Relaxed structures: Y3Ni7Ge4

One point defect at a time was put into Y3Ni7Ge4: Ni-on-Ge antisite (6-fold site); Y vacancy (site 2 of 2). The perfect cell has 28 atoms. Its lattice was held, and the atoms relaxed.

Y3Ni7Ge4 (C2/m), relaxed in r2SCAN:
{"group": "C2/m", "cell": {"a": 14.955, "b": 3.984, "c": 8.794, "beta": 125.98}, "sites": [["Ge", "4i", 0.1192, 0, 0.4], ["Ge", "4i", 0.168, 0.5, 0.0325], ["Ni", "2c", 0, 0, 0.5], ["Ni", "4i", 0.0009, 0.5, 0.2819], ["Ni", "4i", 0.1283, 0, 0.8581], ["Ni", "4i", 0.1847, 0.5, 0.3313], ["Y", "2a", 0, 0, 0], ["Y", "4i", 0.1808, 0.5, 0.6895]]}

Y3Ni7Ge4 (C2/m), relaxed in PBEsol:
{"group": "C2/m", "cell": {"a": 14.79, "b": 3.968, "c": 8.731, "beta": 125.85}, "sites": [["Ge", "4i", 0.1206, 0, 0.4002], ["Ge", "4i", 0.1687, 0.5, 0.0312], ["Ni", "2c", 0, 0, 0.5], ["Ni", "4i", 0.0012, 0.5, 0.2843], ["Ni", "4i", 0.1283, 0, 0.8558], ["Ni", "4i", 0.1829, 0.5, 0.3255], ["Y", "2a", 0, 0, 0], ["Y", "4i", 0.1818, 0.5, 0.6887]]}

A neutral Ni-on-Ge antisite (6-fold site) in Y3Ni7Ge4 (C2/m), 28-atom cell, relaxed in r2SCAN:
28
Lattice="7.4774 -1.9919 -0.0052 2.3158 1.9919 7.1145 0 -7.9676 0" pbc="T T T"
Y 0.006 -3.99 0.011
Y 7.507 -1.978 0.147
Ge 2.358 -5.988 0.229
Ge 2.381 -1.983 0.224
Ni 4.759 -5.97 0.933
Ni 4.937 -1.993 1.131
Ni 6.028 -7.87 1.987
Ni 6.033 -4.079 1.992
Y 3.175 -7.963 2.231
Y 3.161 -3.989 2.226
Ni 1.038 -1.95 2.319
Ni 1.035 -6.02 2.402
Ni 7.043 -1.99 2.76
Ge 7.273 -5.975 2.86
Ni 4.913 -5.965 3.513
Ni 4.827 -2.006 3.593
Ge 2.521 -1.993 4.284
Ge 2.655 -5.978 4.355
Ni 8.727 -1.962 4.606
Ni 8.749 -6.003 4.815
Y 6.656 -3.922 4.828
Y 6.63 -0.057 4.817
Ni 3.76 -3.952 5.122
Ni 3.748 -0.041 5.122
Ni 4.966 -5.981 6.06
Ni 5.021 -1.992 6.136
Ge 7.417 -6.006 6.857
Ge 7.468 -1.96 6.856

A neutral Ni-on-Ge antisite (6-fold site) in Y3Ni7Ge4 (C2/m), 28-atom cell, relaxed in PBEsol:
28
Lattice="7.3949 -1.9839 -0.0074 2.2881 1.9839 7.0744 0 -7.9357 0" pbc="T T T"
Y 0.007 -3.97 0.008
Y 7.421 -1.977 0.134
Ge 2.345 -5.964 0.214
Ge 2.394 -1.973 0.211
Ni 4.71 -5.95 0.953
Ni 4.863 -1.984 1.129
Ni 5.95 -7.856 1.994
Ni 5.956 -4.048 1.999
Y 3.113 -7.929 2.227
Y 3.109 -3.974 2.212
Ni 1.023 -5.983 2.324
Ni 1.029 -1.954 2.254
Ge 7.195 -5.949 2.84
Ni 7.008 -1.985 2.751
Ni 4.851 -5.944 3.496
Ni 4.78 -1.995 3.567
Ge 2.594 -5.952 4.321
Ge 2.472 -1.985 4.251
Ni 8.636 -1.957 4.701
Ni 8.643 -5.975 4.817
Y 6.595 -3.905 4.796
Y 6.58 -0.06 4.78
Ni 3.721 -3.936 5.073
Ni 3.721 -0.037 5.075
Ni 4.915 -5.955 6.005
Ni 4.963 -1.984 6.074
Ge 7.311 -5.982 6.827
Ge 7.37 -1.953 6.83

A neutral Y vacancy (site 2 of 2) in Y3Ni7Ge4 (C2/m), 28-atom cell, relaxed in r2SCAN:
27
Lattice="7.4774 -1.9919 -0.0052 2.3158 1.9919 7.1145 0 -7.9676 0" pbc="T T T"
Ge 2.382 -6.098 0.294
Ge 2.428 -1.873 0.276
Ni 4.744 -5.983 0.99
Ni 4.832 -1.956 1.115
Ni 6.031 -7.89 2.011
Ni 6.047 -4.032 2.021
Y 3.138 -3.975 2.218
Ni 1.064 -1.902 2.262
Ni 1.084 -6.053 2.367
Ge 7.339 -5.972 2.828
Ge 7.1 -1.98 2.824
Ni 4.964 -5.964 3.449
Ni 4.859 -2.018 3.65
Ge 2.734 -6.112 4.177
Ge 2.538 -1.89 4.156
Ni 8.774 -6.018 4.79
Ni 8.719 -1.953 4.777
Y 6.622 -4.005 4.895
Y 6.608 0.022 4.903
Ni 3.739 -3.915 5.109
Ni 3.769 -0.102 5.149
Ni 4.854 -5.972 5.968
Ni 5.045 -2.014 6.212
Ge 7.33 -5.987 6.941
Ge 7.449 -1.968 6.924
Y 9.757 -7.947 7.069
Y 2.321 -2.012 7.06

A neutral Y vacancy (site 2 of 2) in Y3Ni7Ge4 (C2/m), 28-atom cell, relaxed in PBEsol:
27
Lattice="7.3949 -1.9839 -0.0074 2.2881 1.9839 7.0744 0 -7.9357 0" pbc="T T T"
Ge 2.369 -6.076 0.287
Ge 2.415 -1.864 0.267
Ni 4.704 -5.958 1.008
Ni 4.771 -1.952 1.118
Ni 5.941 -7.873 2.024
Ni 5.971 -4.009 2.025
Y 3.09 -3.962 2.204
Ni 1.05 -1.902 2.221
Ni 1.058 -6.021 2.317
Ge 7.257 -5.946 2.809
Ge 7.053 -1.977 2.81
Ni 4.904 -5.939 3.443
Ni 4.812 -2.005 3.62
Ge 2.672 -6.086 4.145
Ge 2.5 -1.882 4.125
Ni 8.671 -5.992 4.785
Ni 8.618 -1.95 4.785
Y 6.564 -3.987 4.866
Y 6.554 0.02 4.869
Ni 3.705 -3.903 5.062
Ni 3.735 -0.093 5.102
Ni 4.817 -5.946 5.923
Ni 4.984 -2.005 6.156
Ge 7.226 -5.963 6.905
Ge 7.353 -1.96 6.891
Y 9.648 -7.913 7.025
Y 2.294 -2.005 7.019
